Relaxed structures: PbSn2O3

Sheets with different numbers of (001) layers were taken from layered PbSn2O3, stacked as in the bulk. Indices refer to the conventional cell of the ordered crystal (Pmmn). On the tetragonal axes of the simpler crystal in which Sn and Pb aren't told apart, (001) is of the type {001}. Each sheet stands free in vacuum, and its atoms and in-plane lattice relaxed.

PbSn2O3 (Pmmn), relaxed in rev-vdW-DF2 (VASP):
{"group": "Pmmn", "origin": 2, "cell": {"a": 3.948, "b": 11.529, "c": 4.948}, "sites": [["O", "2a", 0.25, 0.25, 0.008], ["O", "4e", 0.25, 0.5782, 0.0053], ["Pb", "2b", 0.25, 0.75, 0.7306], ["Sn", "4e", 0.25, 0.0852, 0.7786]]}

A sheet of PbSn2O3 (Pmmn), 1 layer, relaxed in rev-vdW-DF2 (VASP):
12
Lattice="10.9709 0 0 0 4.0692 0 0 0 15.6577" pbc="T T F"
Pb 5.485 0 6.563
Sn 1.825 0 6.672
Sn 9.146 0 6.672
O 1.876 2.035 7.701
O 5.485 2.035 7.743
O 9.095 2.035 7.701
O 0 0 7.914
O 3.61 0 7.957
O 7.361 0 7.957
Sn 3.661 2.035 8.986
Sn 7.31 2.035 8.986
Pb 0 2.035 9.095

A sheet of PbSn2O3 (Pmmn), 2 layers, relaxed in rev-vdW-DF2 (VASP):
24
Lattice="11.2429 0 0 0 4.006 0 0 0 20.5139" pbc="T T F"
Pb 5.621 0 6.452
Sn 1.864 0 6.617
Sn 9.379 0 6.617
O 1.955 2.003 7.691
O 5.621 2.003 7.653
O 9.288 2.003 7.691
O 0 0 7.785
O 3.728 0 7.842
O 7.514 0 7.842
Sn 3.769 2.003 8.874
Sn 7.474 2.003 8.874
Pb 0 2.003 9.061
Pb 5.621 0 11.453
Sn 1.853 0 11.64
Sn 9.39 0 11.64
O 1.893 2.003 12.672
O 5.621 2.003 12.729
O 9.35 2.003 12.672
O 3.666 0 12.823
O 7.577 0 12.823
O 0 0 12.861
Sn 3.757 2.003 13.897
Sn 7.486 2.003 13.897
Pb 0 2.003 14.061
